Relaxed structures: Sr2MgZn

Films of Sr2MgZn with (110) faces were cut to different thicknesses. Each has the bulk's composition, and bare surfaces. The in-plane lattice was held at the bulk's, and all atoms relaxed.

Sr2MgZn (Fm-3m), relaxed in r2SCAN+D3(BJ)-ATM:
{"group": "Fm-3m", "cell": {"a": 8.03}, "sites": [["Mg", "4a", 0, 0, 0], ["Sr", "8c", 0.25, 0.25, 0.25], ["Zn", "4b", 0, 0, 0.5]]}

The (110) surface of Sr2MgZn (Fm-3m), 5.6 Å film, relaxed in r2SCAN:
8
Lattice="5.7189 0 0 0 8.0878 0 0 0 15.8104" pbc="T T F"
Sr 0 1.959 6.366
Sr 0 6.128 6.366
Mg 2.859 4.044 6.67
Zn 2.859 0 7.078
Zn 0 4.044 8.733
Mg 0 0 9.141
Sr 2.859 2.084 9.445
Sr 2.859 6.003 9.445

The (110) surface of Sr2MgZn (Fm-3m), 5.6 Å film, relaxed in PBEsol:
8
Lattice="5.6265 0 0 0 7.957 0 0 0 15.8104" pbc="T T F"
Sr 0 1.927 6.364
Sr 0 6.03 6.364
Mg 2.813 3.979 6.701
Zn 2.813 0 7.094
Zn 0 3.979 8.716
Mg 0 0 9.109
Sr 2.813 2.052 9.446
Sr 2.813 5.905 9.446

The (110) surface of Sr2MgZn (Fm-3m), 5.6 Å film, relaxed in r2SCAN+D3(BJ)-ATM:
8
Lattice="5.6781 0 0 0 8.03 0 0 0 15.8104" pbc="T T F"
Sr 0 1.944 6.342
Sr 0 6.086 6.342
Mg 2.839 4.015 6.698
Zn 2.839 0 7.095
Zn 0 4.015 8.716
Mg 0 0 9.112
Sr 2.839 2.071 9.468
Sr 2.839 5.959 9.468

The (110) surface of Sr2MgZn (Fm-3m), 8.4 Å film, relaxed in r2SCAN:
12
Lattice="5.7189 0 0 0 8.0878 0 0 0 18.6208" pbc="T T F"
Mg 2.859 4.044 6.33
Sr 0 2.007 6.47
Sr 0 6.081 6.47
Zn 2.859 0 6.944
Mg 0 0 9.31
Sr 2.859 2.143 9.31
Zn 0 4.044 9.31
Sr 2.859 5.945 9.31
Zn 2.859 0 11.677
Sr 0 2.007 12.15
Sr 0 6.081 12.15
Mg 2.859 4.044 12.291

The (110) surface of Sr2MgZn (Fm-3m), 8.4 Å film, relaxed in PBEsol:
12
Lattice="5.6265 0 0 0 7.957 0 0 0 18.6208" pbc="T T F"
Mg 2.813 3.979 6.387
Sr 0 1.968 6.495
Sr 0 5.989 6.495
Zn 2.813 0 6.961
Mg 0 0 9.31
Sr 2.813 2.104 9.31
Zn 0 3.979 9.31
Sr 2.813 5.853 9.31
Zn 2.813 0 11.66
Sr 0 1.968 12.125
Sr 0 5.989 12.125
Mg 2.813 3.979 12.234

The (110) surface of Sr2MgZn (Fm-3m), 8.4 Å film, relaxed in r2SCAN+D3(BJ)-ATM:
12
Lattice="5.6781 0 0 0 8.03 0 0 0 18.6208" pbc="T T F"
Mg 2.839 4.015 6.341
Sr 0 1.987 6.47
Sr 0 6.043 6.47
Zn 2.839 0 6.953
Mg 0 0 9.31
Sr 2.839 2.129 9.31
Zn 0 4.015 9.31
Sr 2.839 5.901 9.31
Zn 2.839 0 11.668
Sr 0 1.987 12.151
Sr 0 6.043 12.151
Mg 2.839 4.015 12.28

The (110) surface of Sr2MgZn (Fm-3m), 11.2 Å film, relaxed in r2SCAN:
16
Lattice="5.7189 0 0 0 8.0878 0 0 0 21.4312" pbc="T T F"
Sr 0 2.005 6.325
Sr 0 6.083 6.325
Mg 2.859 4.044 6.529
Zn 2.859 0 6.941
Zn 0 4.044 8.945
Mg 0 0 9.039
Sr 2.859 2.072 9.36
Sr 2.859 6.016 9.36
Sr 0 1.972 12.071
Sr 0 6.115 12.071
Mg 2.859 4.044 12.392
Zn 2.859 0 12.486
Zn 0 4.044 14.49
Mg 0 0 14.902
Sr 2.859 2.039 15.107
Sr 2.859 6.049 15.107

The (110) surface of Sr2MgZn (Fm-3m), 11.2 Å film, relaxed in PBEsol:
16
Lattice="5.6265 0 0 0 7.957 0 0 0 21.4312" pbc="T T F"
Sr 0 1.966 6.381
Sr 0 5.991 6.381
Mg 2.813 3.979 6.617
Zn 2.813 0 6.987
Zn 0 3.979 8.974
Mg 0 0 9.073
Sr 2.813 2.033 9.385
Sr 2.813 5.924 9.385
Sr 0 1.946 12.046
Sr 0 6.011 12.046
Mg 2.813 3.979 12.358
Zn 2.813 0 12.458
Zn 0 3.979 14.444
Mg 0 0 14.814
Sr 2.813 2.013 15.051
Sr 2.813 5.944 15.051

The (110) surface of Sr2MgZn (Fm-3m), 11.2 Å film, relaxed in r2SCAN+D3(BJ)-ATM:
16
Lattice="5.6781 0 0 0 8.03 0 0 0 21.4312" pbc="T T F"
Sr 0 1.987 6.322
Sr 0 6.043 6.322
Mg 2.839 4.015 6.563
Zn 2.839 0 6.962
Zn 0 4.015 8.944
Mg 0 0 9.033
Sr 2.839 2.056 9.378
Sr 2.839 5.974 9.378
Sr 0 1.959 12.054
Sr 0 6.071 12.054
Mg 2.839 4.015 12.399
Zn 2.839 0 12.487
Zn 0 4.015 14.469
Mg 0 0 14.868
Sr 2.839 2.028 15.109
Sr 2.839 6.002 15.109
